Relaxed structures: BiOBr

In a sheet of BiOBr, one Bi atom in 8 was replaced by Zn, Sn or Pb. All runs used one cell of 24 atoms, in which the atoms and the in-plane lattice relaxed.

Zn substituting for Bi in a sheet of BiOBr, 1 in 8, spin-polarized, relaxed in PBEsol (VASP):
24
Lattice="7.7122 0 0 0 7.7122 0 0 0 18.9441" pbc="T T F"
Br 5.784 0 6.623
Br 1.928 3.856 6.623
Br 5.784 3.856 6.627
Br 1.928 0 6.659
Bi 3.862 1.934 8.25
Bi 7.706 1.934 8.25
Bi 3.862 5.778 8.25
Bi 7.706 5.778 8.25
O 3.859 0 9.493
O 7.709 0 9.493
O 1.928 1.931 9.493
O 5.784 1.94 9.523
O 3.868 3.856 9.523
O 7.7 3.856 9.523
O 1.928 5.781 9.493
O 5.784 5.772 9.523
Zn 1.928 0 10.105
Bi 5.784 0 10.791
Bi 1.928 3.856 10.791
Bi 5.784 3.856 10.838
Br 0.004 1.924 12.302
Br 3.852 1.924 12.302
Br 0.004 5.788 12.302
Br 3.852 5.788 12.302

Sn substituting for Bi in a sheet of BiOBr, 1 in 8, spin-polarized, relaxed in PBEsol (VASP):
24
Lattice="7.7492 0 0 0 7.7492 0 0 0 18.9441" pbc="T T F"
Br 1.937 0 6.63
Br 5.812 0 6.64
Br 1.937 3.875 6.64
Br 5.812 3.875 6.636
Bi 3.876 1.939 8.216
Bi 7.748 1.939 8.216
Bi 3.876 5.81 8.216
Bi 7.748 5.81 8.216
O 0.03 0 9.487
O 3.845 0 9.487
O 1.937 1.908 9.487
O 5.812 1.93 9.481
O 0.008 3.875 9.481
O 3.867 3.875 9.481
O 1.937 5.841 9.487
O 5.812 5.82 9.481
Sn 1.937 0 10.582
Bi 5.812 0 10.764
Bi 1.937 3.875 10.764
Bi 5.812 3.875 10.762
Br 0.013 1.925 12.293
Br 3.862 1.925 12.293
Br 0.013 5.824 12.293
Br 3.862 5.824 12.293

Pb substituting for Bi in a sheet of BiOBr, 1 in 8, spin-polarized, relaxed in PBEsol (VASP):
24
Lattice="7.7791 0 0 0 7.7791 0 0 0 18.9441" pbc="T T F"
Br 1.945 0 6.637
Br 5.834 0 6.624
Br 1.945 3.89 6.624
Br 5.834 3.89 6.649
Bi 0.008 1.936 8.207
Bi 3.881 1.936 8.207
Bi 0.008 5.843 8.207
Bi 3.881 5.843 8.207
O 3.916 0 9.456
O 7.752 0 9.456
O 1.945 1.972 9.456
O 5.834 1.953 9.48
O 3.898 3.89 9.48
O 7.771 3.89 9.48
O 1.945 5.808 9.456
O 5.834 5.826 9.48
Bi 5.834 0 10.712
Bi 1.945 3.89 10.712
Bi 5.834 3.89 10.716
Pb 1.945 0 10.798
Br 0.005 1.94 12.321
Br 3.884 1.94 12.321
Br 0.005 5.84 12.321
Br 3.884 5.84 12.321
